Monoclinic Fe4Ga5Si3 from first principles

This crystal was derived from FeGe2 (I4/mcm) by relaxing it anew from a structure of space group P42/mnm, then replacing 37.5% of the Ge by Si in an ordered pattern, then replacing Ge by Ga.

How was it computed?
Structure relaxed by PBEsol in our DFT code. Relaxed separately: the machine-learned potential MACE-MPA-0.

Computing times, on virtual CPUs of a shared AMD EPYC server
Method | k-points | One run
PBEsol (our DFT code) | 7×6×6 | 2 min on 2 CPUs
r2SCAN (VASP) | 7×6×6 | not given
MACE-MPA-0 | n/a | under 1 s on 1 CPU
One run is the wall time to compute the 12-atom cell from scratch, at fixed geometry with those k-points, plus any analysis of its bands, orbitals and charges, which differs between methods.

The cell's proportions changed by 43% as it relaxed. A machine-learned potential finds that this structure, once disturbed, distorts and gains at least 94 meV per atom. The density of states is a broadened average over interpolated bands, and can be 20% or more from the value at the Fermi level itself. Bulk Fe4Ga5Si3 was computed with parallel spins. At its relaxed geometry under PBEsol, one antiparallel start ends within 15 meV per magnetic atom, so the true order is left open. A review of the runs doubts the density of states, as the average over energy may be far from the value at the Fermi level itself, and can even change the other way.

What does the calculation predict?
Method | Formation energy (eV/atom) | Spin moment per atom (μB) | Volume per atom (Å³) | Density of states within 0.4 eV of E_F (states/eV per atom)
PBEsol | −0.114 | 0.09 | 14.83 | 0.59
MACE-MPA-0 | −0.081 | n/a | 15.28 | n/a

It has no band gap in PBEsol, and the states at the Fermi level are mainly Fe d. The hybrid HSE06 in our DFT code has no result, as its electronic state failed the program's own checks. The hybrid HISS in our DFT code has no result, as its electronic state failed the program's own checks.

What is known of its stability?
At 0 K, MACE-MPA-0 finds a vibration that is very soft or unstable.

Where are the atoms?
The crystal is monoclinic, C2 (No. 5), with a = 8.150 Å, b = 8.640 Å, c = 5.335 Å, β = 108.7°. Its sites are Fe 4c (0.003, 0.008, 0.245), 2b (0, 0.482, 1/2), 2a (0, 0.505, 0); Ga 4c (0.255, 0.001, 0.629), 2a (0, 0.240, 0), 2b (0, 0.764, 1/2), 2a (0, 0.771, 0); Si 4c (0.257, 0.000, 0.127), 2b (0, 0.220, 1/2).